Relaxed structures: YSc2InN4

A uniaxial stress strained YSc2InN4 along [100]. Positive strain is tensile. Indices refer to the conventional cell of the ordered crystal (Cm). The atoms and the rest of the lattice relaxed, so that the only stress is the imposed one.

YSc2InN4 (Cm), +0.5% uniaxial strain along [100], relaxed in PBEsol (VASP):
{"group": "Cm", "cell": {"a": 21.322, "b": 3.28, "c": 5.686, "beta": 95.19}, "sites": [["In", "2a", 0.0012, 0, 0.9979], ["In", "2a", 0.0017, 0.5, 0.5022], ["N", "2a", 0.0653, 0.5, 0.1839], ["N", "2a", 0.0674, 0, 0.6922], ["N", "2a", 0.1834, 0.5, 0.548], ["N", "2a", 0.1858, 0, 0.0724], ["N", "2a", 0.3124, 0, 0.438], ["N", "2a", 0.3128, 0.5, 0.9355], ["N", "2a", 0.4367, 0, 0.8016], ["N", "2a", 0.4396, 0.5, 0.3248], ["Sc", "2a", 0.1225, 0.5, 0.8772], ["Sc", "2a", 0.1238, 0, 0.3718], ["Sc", "2a", 0.2472, 0.5, 0.2518], ["Sc", "2a", 0.3751, 0.5, 0.6254], ["Y", "2a", 0.2477, 0, 0.7488], ["Y", "2a", 0.3772, 0, 0.1285]]}

YSc2InN4 (Cm), +1% uniaxial strain along [100], relaxed in PBEsol (VASP):
{"group": "Cm", "cell": {"a": 21.428, "b": 3.276, "c": 5.681, "beta": 95.25}, "sites": [["In", "2a", 0.0012, 0, 0.9979], ["In", "2a", 0.0017, 0.5, 0.5023], ["N", "2a", 0.0654, 0.5, 0.1836], ["N", "2a", 0.0674, 0, 0.6919], ["N", "2a", 0.1835, 0.5, 0.548], ["N", "2a", 0.1858, 0, 0.0721], ["N", "2a", 0.3123, 0, 0.438], ["N", "2a", 0.3128, 0.5, 0.9353], ["N", "2a", 0.4366, 0, 0.8019], ["N", "2a", 0.4397, 0.5, 0.325], ["Sc", "2a", 0.1226, 0.5, 0.877], ["Sc", "2a", 0.1239, 0, 0.3717], ["Sc", "2a", 0.2472, 0.5, 0.2519], ["Sc", "2a", 0.375, 0.5, 0.6259], ["Y", "2a", 0.2477, 0, 0.7489], ["Y", "2a", 0.3772, 0, 0.1289]]}

YSc2InN4 (Cm), +1.5% uniaxial strain along [100], relaxed in PBEsol (VASP):
{"group": "Cm", "cell": {"a": 21.534, "b": 3.273, "c": 5.677, "beta": 95.32}, "sites": [["In", "2a", 0.0012, 0, 0.998], ["In", "2a", 0.0016, 0.5, 0.5023], ["N", "2a", 0.0654, 0.5, 0.1833], ["N", "2a", 0.0674, 0, 0.6915], ["N", "2a", 0.1835, 0.5, 0.5479], ["N", "2a", 0.1858, 0, 0.0719], ["N", "2a", 0.3123, 0, 0.4379], ["N", "2a", 0.3129, 0.5, 0.9351], ["N", "2a", 0.4366, 0, 0.8021], ["N", "2a", 0.4397, 0.5, 0.3251], ["Sc", "2a", 0.1226, 0.5, 0.8767], ["Sc", "2a", 0.1239, 0, 0.3716], ["Sc", "2a", 0.2472, 0.5, 0.252], ["Sc", "2a", 0.3749, 0.5, 0.6264], ["Y", "2a", 0.2478, 0, 0.749], ["Y", "2a", 0.3772, 0, 0.1293]]}

YSc2InN4 (Cm), +1.5% uniaxial strain along [100], other dimensions held, relaxed in PBEsol (VASP):
{"group": "Cm", "cell": {"a": 21.534, "b": 3.283, "c": 5.692, "beta": 95.22}, "sites": [["In", "2a", 0.0012, 0, 0.9979], ["In", "2a", 0.0016, 0.5, 0.5021], ["N", "2a", 0.0655, 0.5, 0.1836], ["N", "2a", 0.0674, 0, 0.6919], ["N", "2a", 0.1836, 0.5, 0.548], ["N", "2a", 0.1858, 0, 0.0722], ["N", "2a", 0.3123, 0, 0.438], ["N", "2a", 0.3129, 0.5, 0.9349], ["N", "2a", 0.4366, 0, 0.8018], ["N", "2a", 0.4396, 0.5, 0.3247], ["Sc", "2a", 0.1225, 0.5, 0.877], ["Sc", "2a", 0.1239, 0, 0.3719], ["Sc", "2a", 0.2471, 0.5, 0.2521], ["Sc", "2a", 0.375, 0.5, 0.6261], ["Y", "2a", 0.2478, 0, 0.749], ["Y", "2a", 0.3771, 0, 0.1289]]}
